Relaxed structures: Ga4AlSb5

One point defect at a time was put into Ga4AlSb5: Ga vacancy (site 2 of 4); Sb vacancy (site 3 of 5); Sb vacancy (site 4 of 5). The perfect cell has 30 atoms. Its lattice was held, and the atoms relaxed.

A neutral Ga vacancy (site 2 of 4) in Ga4AlSb5 (Cm), 30-atom cell, spin-polarized, relaxed in PBEsol (VASP):
29
Lattice="0 -7.5073 0 -6.5015 -3.7536 0 2.1672 -1.2512 -17.6489" pbc="T T T"
Al -4.333 -12.502 -17.605
Al -2.156 -8.765 -17.625
Al -0.008 -5.011 -17.605
Sb -4.329 -9.989 -16.689
Sb -2.182 -6.271 -16.689
Sb 0.017 -2.512 -16.687
Ga -4.332 -9.926 -13.988
Ga -2.238 -6.3 -13.988
Ga 0.07 -2.543 -13.986
Sb 0.002 -7.508 -13.186
Sb -2.166 -3.755 -13.186
Sb -4.333 -7.508 -12.825
Ga -0.001 -7.501 -10.502
Ga -2.173 -3.756 -10.502
Sb -2.413 -8.617 -9.869
Sb -4.339 -5.289 -9.866
Sb 0.244 -4.858 -9.866
Ga -2.178 -8.752 -7.202
Ga -4.339 -5.02 -7.198
Ga 0.011 -4.993 -7.198
Sb -4.335 -10.013 -6.273
Sb -2.165 -6.254 -6.273
Sb -0.004 -2.5 -6.256
Ga -4.335 -10.02 -3.597
Ga -2.158 -6.25 -3.597
Ga -0.009 -2.497 -3.575
Sb -4.328 -7.511 -2.694
Sb 0.001 -7.5 -2.668
Sb -2.173 -3.758 -2.668

A neutral Sb vacancy (site 3 of 5) in Ga4AlSb5 (Cm), 30-atom cell, relaxed in PBEsol (VASP):
29
Lattice="0 -7.5073 0 -6.5015 -3.7536 0 2.1672 -1.2512 -17.6489" pbc="T T T"
Al 2.156 -8.752 -17.621
Sb -4.332 -9.996 -16.683
Sb -2.156 -6.263 -16.722
Sb -0.011 -2.512 -16.683
Ga -4.339 -10.008 -13.976
Ga -2.173 -6.253 -14.01
Ga -0.004 -2.499 -13.976
Sb -4.333 -7.464 -13.044
Sb 0.022 -7.52 -13.042
Sb -2.204 -3.776 -13.044
Ga 0.282 -7.67 -10.312
Ga -4.336 -7.176 -10.311
Ga -2.455 -3.918 -10.311
Sb -2.171 -8.759 -9.694
Sb -0.002 -5.002 -9.694
Ga -4.332 -5.006 -7.952
Ga -2.169 -8.759 -7.058
Ga 0 -5.003 -7.058
Sb -4.337 -10.159 -6.356
Sb -2.293 -6.184 -6.353
Sb 0.128 -2.425 -6.356
Ga -4.334 -10.078 -3.672
Ga -2.211 -6.231 -3.669
Ga 0.06 -2.469 -3.672
Sb -4.331 -7.55 -2.727
Sb -0.024 -7.493 -2.7
Sb -2.128 -3.735 -2.727
Al -4.334 -7.522 -0.006
Al -2.154 -3.747 -0.006

A neutral Sb vacancy (site 4 of 5) in Ga4AlSb5 (Cm), 30-atom cell, relaxed in PBEsol (VASP):
29
Lattice="0 -7.5073 0 -6.5015 -3.7536 0 2.1672 -1.2512 -17.6489" pbc="T T T"
Sb -4.295 -9.992 -16.82
Sb -2.191 -6.242 -16.79
Sb 0.005 -2.545 -16.82
Ga -4.324 -10.003 -14.129
Ga -2.179 -6.25 -14.09
Ga -0.001 -2.515 -14.129
Sb -4.347 -7.518 -13.164
Sb 0.013 -7.515 -13.198
Sb -2.164 -3.738 -13.164
Ga -4.344 -7.506 -10.463
Ga -0.006 -7.504 -10.492
Ga -2.173 -3.746 -10.463
Sb -2.168 -8.712 -9.52
Sb -4.31 -5.019 -9.523
Sb -0.041 -5.027 -9.52
Ga -2.167 -8.407 -6.774
Ga -4.038 -5.176 -6.779
Ga -0.305 -5.18 -6.774
Sb -4.333 -10.006 -6.186
Sb -0.003 -2.505 -6.186
Ga -2.163 -6.259 -4.325
Ga -4.333 -10.009 -3.553
Ga 0 -2.504 -3.553
Sb -4.22 -7.44 -2.839
Sb -0.108 -7.445 -2.835
Sb -2.168 -3.886 -2.839
Al -4.279 -7.475 -0.126
Al -0.04 -7.484 -0.123
Al -2.167 -3.818 -0.126
